Trigonal Na2CrO2F from first principles

The starting structure is that of Li2VO2F (P-3m1), with V replaced by Cr, and Li replaced by Na.

Method
VASP relaxed the atoms and the lattice in PBE+U, with PBE PAW potentials (O, F, Na_pv, Cr_pv), a 520 eV cutoff, Gaussian smearing of 0.05 eV, U = 3.7 eV on Cr d and 9×9×2 k-points along the computed cell's own vectors. r2SCAN was run once at that geometry, with no U, from the same starting spins. Its potential for Cr has the 3p shell in the core. The spins are collinear and spin–orbit coupling is left out, so no moment has an orbital part. An atom's moment is the part within a sphere round it, so the atoms' moments needn't add up to the cell's. In a test, such moments on V to Ni lay typically 0.2 to 0.4 μB from measured ordered moments. In a test, a search of spin orders like the one below ended with antiparallel spins for three in four known antiferromagnets, and with parallel ones for seven in eight ferromagnets.

Computing times, on virtual CPUs of a shared Intel Xeon server
Method | k-points | Work | Runs | Total CPU time
PBE+U (VASP) | 9×9×2 | 1 cell of 12 atoms, relaxed | 6 | 3.7 h
r2SCAN (VASP) | 9×9×2 | 1 cell of 12 atoms, fixed geometry | 1 | 41 min
A total includes any relaxation, mostly from another method's geometry, and further runs for band edges, spin states, other properties or references, whose cells and meshes can differ.

The PBE+U formation energy is against the pure elements, each relaxed by the same method but with no U on Cr. It includes the fitted corrections of Wang et al. (2021) that the Materials Project uses: −0.687 eV for each O, −0.462 eV for each F and −1.999 eV for each Cr. In a test on known compounds, such values lay typically 0.05 eV per atom from measured enthalpies, and over 0.18 in one case of ten. It doesn't show whether the crystal is stable against other compounds.

Results
Property | Method and value
Net spin moment of the 12-atom cell | PBE+U gives 6.00 μB, r2SCAN gives 6.00 μB
Formation energy | PBE+U gives −2.473 eV/atom
Volume | PBE+U gives 11.24 Å³ per atom

In PBE+U the state given has parallel spins, and a gap at the computed k-points. Its spins started with sizes of 4 μB on Cr. The crystal was first relaxed from a start with parallel spins, and two other patterns of signs were then tried at that geometry. The first state is the one given. The nearest other had antiparallel spins that cancel, and lay within 1 meV per atom of Cr of it, above or below. So small a difference leaves the true order open. The relaxation kept the symmetry of the atoms and their starting spins. Any distortions of under 0.02 Å were then averaged out.

Structure
The crystal is trigonal, P-3m1 (No. 164), with a = 3.087 Å, c = 16.342 Å. These and the sites are of the conventional cell, and the computed one has 12 atoms.

Element | Site | Position | Spin moment in PBE+U (μB) | Spin moment in r2SCAN (μB)
O | 2d | 2/3, 1/3, 0.0991 | −0.04 | −0.01
O | 2c | 0, 0, 0.2270 | −0.04 | −0.01
F | 2d | 1/3, 2/3, 0.4130 | 0.00 | 0.00
Na | 2d | 2/3, 1/3, 0.3260 | 0.00 | 0.00
Na | 1a | 0, 0, 0 | 0.00 | 0.00
Na | 1b | 0, 0, 1/2 | 0.00 | 0.00
Cr | 2d | 1/3, 2/3, 0.1630 | 2.99 | 2.93